Relaxed structures: BiSb3Te6

Sheets with different numbers of (001) layers were taken from layered BiSb3Te6, stacked as in the bulk. Indices refer to the conventional cell of the ordered crystal (Pm). On the hexagonal axes of the simpler crystal in which Sb and Bi aren't told apart, (001) is of the type {0001}. Each sheet stands free in vacuum, and its atoms and in-plane lattice relaxed.

BiSb3Te6 (Pm), relaxed in PBE+D3(BJ) (Quantum ESPRESSO):
{"group": "Pm", "cell": {"a": 7.455, "b": 4.3, "c": 10.25, "beta": 104.05}, "sites": [["Bi", "1b", 0.1022, 0.5, 0.8038], ["Sb", "1a", 0.3979, 0, 0.1941], ["Sb", "1a", 0.5979, 0, 0.7996], ["Sb", "1b", 0.9011, 0.5, 0.2036], ["Te", "1a", 0.2157, 0, 0.625], ["Te", "1a", 0.7887, 0, 0.3727], ["Te", "1a", 0.9977, 0, 0.0052], ["Te", "1b", 0.2906, 0.5, 0.367], ["Te", "1b", 0.505, 0.5, 0.0012], ["Te", "1b", 0.7031, 0.5, 0.6278]]}

A sheet of BiSb3Te6 (Pm), 2 layers, relaxed in PBE+D3(BJ) (Quantum ESPRESSO):
20
Lattice="7.421 0 0 0 4.2765 0 0 0 30.3847" pbc="T T F"
Te 2.51 0 6.465
Te 6.185 2.138 6.492
Sb 1.254 2.138 8.132
Sb 4.969 0 8.216
Te 0.046 0 10.121
Te 3.692 2.138 10.152
Bi 6.195 2.138 12.128
Sb 2.508 0 12.168
Te 4.913 0 13.921
Te 1.298 2.138 13.89
Te 0.019 0 16.461
Te 3.703 2.138 16.511
Sb 2.476 0 18.242
Sb 6.185 2.138 18.155
Te 4.977 0 20.136
Te 1.212 2.138 20.169
Sb 0.015 0 22.188
Bi 3.704 2.138 22.164
Te 2.407 0 23.93
Te 6.249 2.138 23.898
